Relaxed structures: Ta2TiVC4

In Ta2TiVC4, every C atom was replaced by B, Si or Ge. Each began in the structure of Ta2TiVC4, and the atoms and the lattice relaxed within its symmetry.

Ta2TiVB4 (P2/m), held on the lattice of Ta2TiVC4, relaxed in PBEsol (GPAW):
{"group": "P2/m", "cell": {"a": 5.29, "b": 3.075, "c": 5.333, "beta": 109.6}, "sites": [["B", "2m", 0.233, 0, 0.7396], ["B", "2n", 0.2367, 0.5, 0.2507], ["Ta", "1e", 0.5, 0.5, 0], ["Ta", "1g", 0.5, 0, 0.5], ["Ti", "1a", 0, 0, 0], ["V", "1f", 0, 0.5, 0.5]]}
